Crystal record: BaGe2V2O8 (P-3m1)

The starting structure is that of BaAl2Si2O8 (P-3m1), with Al replaced by V, and Si replaced by Ge.

Method
VASP relaxed the atoms and the lattice in PBE+U, with PBE PAW potentials (O, V_pv, Ge_d, Ba_sv_GW), a 520 eV cutoff, Gaussian smearing of 0.05 eV, U = 3.25 eV on V d and 5×5×3 k-points along the computed cell's own vectors. r2SCAN was run once at that geometry, with no U, from the same starting spins. The spins are collinear and spin–orbit coupling is left out, so no moment has an orbital part. An atom's moment is the part within a sphere round it, so the atoms' moments needn't add up to the cell's. In a test, such moments on V to Ni lay typically 0.2 to 0.4 μB from measured ordered moments. In a test, a search of spin orders like the one below ended with antiparallel spins for three in four known antiferromagnets, and with parallel ones for seven in eight ferromagnets.

Computing times, on virtual CPUs of a shared server
Method | k-points | Work | Runs | Total CPU time
PBE+U (VASP) | 5×5×3 | 1 cell of 13 atoms, relaxed | 5 | 3.1 h
r2SCAN (VASP) | 5×5×3 | 1 cell of 13 atoms, fixed geometry | 1 | 24 min
A total includes any relaxation, mostly from another method's geometry, and further runs for band edges, spin states, other properties or references, whose cells and meshes can differ.

A machine-learned potential finds that the relaxed structure, once disturbed, distorts and gains about 65 meV per atom or more. The PBE+U formation energy is against the pure elements, each relaxed by the same method but with no U on V. It includes the fitted corrections of Wang et al. (2021) that the Materials Project uses: −0.687 eV for each O and −1.700 eV for each V. In a test on known compounds, such values lay typically 0.05 eV per atom from measured enthalpies, and over 0.18 in one case of ten. It doesn't show whether the crystal is stable against other compounds.

Results
Net spin moment of the 13-atom cell: PBE+U gives 4.00 μB, r2SCAN gives 4.00 μB
Formation energy: PBE+U gives −2.377 eV/atom
Volume: PBE+U gives 18.40 Å³ per atom

In PBE+U the state given has parallel spins, and a gap at the computed k-points. Its spins started with sizes of 3 μB on V. The crystal was first relaxed from a start with parallel spins, and two other patterns of signs were then tried at that geometry. The first state is the one given. The nearest other had antiparallel spins that cancel, and lay within 1 meV per atom of V of it, above or below. So small a difference leaves the true order open. The relaxation kept the symmetry of the atoms and their starting spins. Any distortions of under 0.02 Å were then averaged out.

Structure
The crystal is trigonal, P-3m1 (No. 164), with a = 5.757 Å, c = 8.336 Å. These and the sites are of the conventional cell, and the computed one has 13 atoms.

Element | Site | Position | Spin moment in PBE+U (μB) | Spin moment in r2SCAN (μB)
O | 6i | 0.0078, 0.5039, 0.1872 | 0.00 | 0.01
O | 2d | 1/3, 2/3, 0.4795 | 0.01 | 0.01
V | 2d | 2/3, 1/3, 0.2952 | 1.87 | 1.82
Ge | 2d | 1/3, 2/3, 0.2710 | 0.01 | 0.02
Ba | 1a | 0, 0, 0 | 0.00 | 0.00